Crystal record: NbNi6Ga (P-6m2)

The starting structure is a calculated one from the Alexandria database (agm003771962).

Method
r2SCAN: meta-GGA DFT (our DFT code), gave the structure
HSE06: hybrid DFT (our DFT code), at the r2SCAN geometry
PBEsol: plane-wave DFT (our DFT code), relaxed for itself

Computing times, on virtual CPUs of a shared AMD EPYC server
Method | k-points | One run
r2SCAN (our DFT code) | 8×8×9 | 71 s on 1 CPU
PBEsol (our DFT code) | 8×8×9 | 56 s on 1 CPU
SCAN+rVV10 (VASP) | 8×8×9 | not given
r2SCAN+rVV10 (VASP) | 8×8×9 | not given
HSE06 (our DFT code) | 7×7×7 | 61 s on 6 CPUs
One run is the wall time to compute the 8-atom cell from scratch, at fixed geometry with those k-points, plus any analysis of its bands, orbitals and charges, which differs between methods.

The properties listed below are for a state with no moment on Ni. The resistivity is only the part that phonons cause in a perfect, ordered crystal, by the Boltzmann equation with harmonic phonons and no thermal expansion. In tests, half of 74 compounds measured 1.1 to 2 times r2SCAN's value, or 1.2 to 2.1 times PBEsol's, in part from their defects. A quarter measured more, carbides often several times as much, and a few about a third less than was computed. The mean over directions is the inverse of the mean conductivity, and is near a polycrystal's value. HSE06 tends to make a metal's bands too wide and its moments too large, so a GGA is often nearer to measurement. The density of states is a broadened average over interpolated bands, and can be 20% or more from the value at the Fermi level itself.

Properties
Formation energy (eV/atom): r2SCAN gives −0.228, PBEsol gives −0.287
Volume per atom (Å³): r2SCAN gives 11.55, PBEsol gives 11.45
Resistivity from phonons at 300 K (mean over directions), in μΩ cm: PBEsol gives 45.1
Bulk modulus (GPa): PBEsol gives 221
Density of states at E_F (states/eV per atom): r2SCAN gives 0.45, HSE06 gives 0.29, PBEsol gives 0.46

It has no band gap in r2SCAN, and the states at the Fermi level are mainly Ni d. It has none in HSE06 either.

Stability
At 0 K, r2SCAN finds no imaginary vibration in a supercell of 96 atoms.

Structure
Hexagonal, P-6m2 (No. 187), with a = 5.080 Å, c = 4.135 Å
Ni 3j (0.1696, 0.3392, 0), 3k (0.0114, 0.5057, 1/2)
Ga 1b (0, 0, 1/2)
Nb 1e (2/3, 1/3, 0)